Computed properties of MgZn5Se6 (R32)

MgZn5Se6 was derived from MgCd5Se6 (R3; itself made from CdSe by substitution) by replacing Cd by Pb, then replacing Pb by Zn.

Method
The geometry is from r2SCAN (VASP, 450 eV cutoff) under symmetry constraints. Single-point runs followed with the hybrid HSE06 (VASP). Values from PBEsol (GPAW) follow a separate relaxation.

Computing times, on virtual CPUs of a shared AMD EPYC server
Method | k-points | One run
r2SCAN (VASP) | 5×5×5 | not given
PBEsol (GPAW) | 5×5×5 | 6.8 min on 6 CPUs
LAK (VASP) | 5×5×5 | not given
HSE06 (VASP) | 3×3×3 | not given
One run is the wall time to compute the 12-atom cell from scratch, at fixed geometry with those k-points, plus any analysis of its bands, orbitals and charges, which differs between methods.

A machine-learned potential finds that this structure, once disturbed, distorts and gains at least 102 meV per atom. Optical values are for the mean permittivity over polarisations, from direct transitions, broadened by 0.1 eV or more, and lack excitons, local fields and phonons. They have a k-mesh of their own (8×8×8), which can leave them a few per cent off. For HSE06 they come from the transitions of r2SCAN, all moved by the difference between the direct gaps, which can jump by a few tenths of an eV where that gap changes its k-point or its bands. The onset of absorption is not the band gap. In tests on known crystals, it was typically 23% too low in PBEsol and 8% too low in r2SCAN, but 9% too high with the hybrid HSE06. In tests on transparent crystals, the index at 589 nm was typically 11% too high in PBEsol and 6% too high in r2SCAN, and 3 or 4% off with the hybrid HSE06.

Structure
The crystal is trigonal (R32). Its primitive cell in extended XYZ format, in Å:
12
Lattice="3.6339 2.098 6.1343 -3.6339 2.098 6.1343 0 -4.1961 6.1343" pbc="T T T"
Mg 0 0 5.754
Se -2.351 -0.124 11.888
Se 0 0 2.992
Se 1.283 -1.974 11.888
Se 0 0 8.515
Se 1.068 2.098 11.888
Se 0 0 14.955
Zn -2.4 0.039 8.821
Zn 1.166 -2.098 8.821
Zn 0 0 12.255
Zn 1.234 2.059 8.821
Zn 0 0 17.655

Mg has 5 Se at 2.57 to 2.76 Å.

Properties
Property | r2SCAN | HSE06 | PBEsol
Band gap (eV) | 1.10 | 1.61 | 0.52
Formation energy (eV/atom) | −0.789 | n/a | −0.607
Volume per atom (Å³) | 23.38 | n/a | 22.84
Onset of strong absorption (10 per μm), in eV | 2.92 | 3.35 | 2.39
Reflectance at 589 nm (%) | 22.7 | 20.5 | 28.0
Refractive index at 589 nm | 2.81 | 2.65 | 3.23

In r2SCAN the gap is direct; the valence edge is mainly Se p; the conduction edge is mainly Zn s and Se s.

Stability
At 0 K, the machine-learned potential MACE-MPA-0 finds it unstable, with imaginary vibration at the zone centre (down to 135i cm⁻¹).